Relaxed structures: HfZrSi2O8

The amount of N in HfZrSi2O8 was varied, by putting it in place of one O atom (site 1 of 4) in cells of 24 and 12 atoms. In each cell the atoms and the lattice relaxed.

HfZrSi2O8 (P-4m2), relaxed in r2SCAN (VASP):
{"group": "P-4m2", "cell": {"a": 3.718, "c": 9.801}, "sites": [["Hf", "1d", 0, 0, 0.5], ["O", "2e", 0, 0, 0.2804], ["O", "2f", 0.5, 0.5, 0.2239], ["O", "2g", 0, 0.5, 0.0753], ["O", "2g", 0, 0.5, 0.4294], ["Si", "2g", 0, 0.5, 0.2523], ["Zr", "1b", 0.5, 0.5, 0]]}

N substituting for O (site 1 of 4) in HfZrSi2O8 (P-4m2), 6.25% N, spin-polarized, relaxed in r2SCAN (VASP):
24
Lattice="0 5.2537 -0.0102 0 0.0102 -5.2537 -9.846 -2.632 2.632" pbc="T T T"
O -4.244 1.462 -4.083
Si -2.497 1.353 -3.975
O -0.735 1.324 -3.945
Zr -9.829 0.005 -2.627
O -7.662 0.005 -2.627
N -2.325 0.005 -2.627
O -7.074 2.632 -2.632
Hf -4.93 2.632 -2.632
O -2.754 2.632 -2.632
O -5.616 1.223 -1.409
O -9.088 1.322 -1.31
Si -7.349 1.305 -1.327
Si -2.497 3.911 -1.289
O -0.735 3.94 -1.319
O -4.244 3.802 -1.18
O -7.074 0 0
Hf -4.93 0 0
O -2.754 0 0
Zr -9.837 2.627 -0.005
O -7.598 2.627 -0.005
O -2.17 2.627 -0.005
O -9.088 -1.322 1.31
Si -7.349 -1.305 1.327
O -5.616 -1.223 1.409

N substituting for O (site 1 of 4) in HfZrSi2O8 (P-4m2), 6.25% N, spin-polarized, relaxed in PBEsol (VASP):
24
Lattice="0 5.2473 -0.0077 0 0.0077 -5.2473 -9.8822 -2.6275 2.6275" pbc="T T T"
O -4.258 1.457 -4.077
Si -2.502 1.345 -3.965
O -0.733 1.32 -3.94
Zr -9.867 0.004 -2.624
O -7.703 0.004 -2.624
N -2.314 0.004 -2.624
O -7.091 2.627 -2.627
Hf -4.948 2.627 -2.627
O -2.77 2.627 -2.627
O -5.638 1.22 -1.408
O -9.128 1.32 -1.308
Si -7.381 1.303 -1.324
Si -2.502 3.91 -1.29
O -0.733 3.935 -1.315
O -4.258 3.798 -1.178
O -7.091 0 0
Hf -4.948 0 0
O -2.77 0 0
Zr -9.875 2.624 -0.004
O -7.644 2.624 -0.004
O -2.166 2.624 -0.004
O -9.128 -1.32 1.308
Si -7.381 -1.303 1.324
O -5.638 -1.22 1.408

N substituting for O (site 1 of 4) in HfZrSi2O8 (P-4m2), 12.5% N, spin-polarized, relaxed in r2SCAN (VASP):
12
Lattice="0 -2.6443 2.6443 0 2.6207 2.6207 -9.9047 0 0" pbc="T T T"
O -7.113 0 0
Hf -4.982 0 0
O -2.764 0 0
O -9.128 -1.322 1.322
Si -7.39 -1.322 1.322
O -5.657 -1.322 1.322
O -4.288 1.31 1.31
Si -2.515 1.31 1.31
O -0.722 1.31 1.31
Zr -9.876 -0.012 2.632
O -7.665 -0.012 2.632
N -2.28 -0.012 2.632

N substituting for O (site 1 of 4) in HfZrSi2O8 (P-4m2), 12.5% N, spin-polarized, relaxed in PBEsol (VASP):
12
Lattice="0 -2.6376 2.6376 0 2.6195 2.6195 -9.9435 0 0" pbc="T T T"
O -7.132 0 0
Hf -5 0 0
O -2.781 0 0
O -9.171 -1.319 1.319
Si -7.425 -1.319 1.319
O -5.681 -1.319 1.319
O -4.302 1.31 1.31
Si -2.519 1.31 1.31
O -0.721 1.31 1.31
Zr -9.918 -0.009 2.629
O -7.712 -0.009 2.629
N -2.271 -0.009 2.629
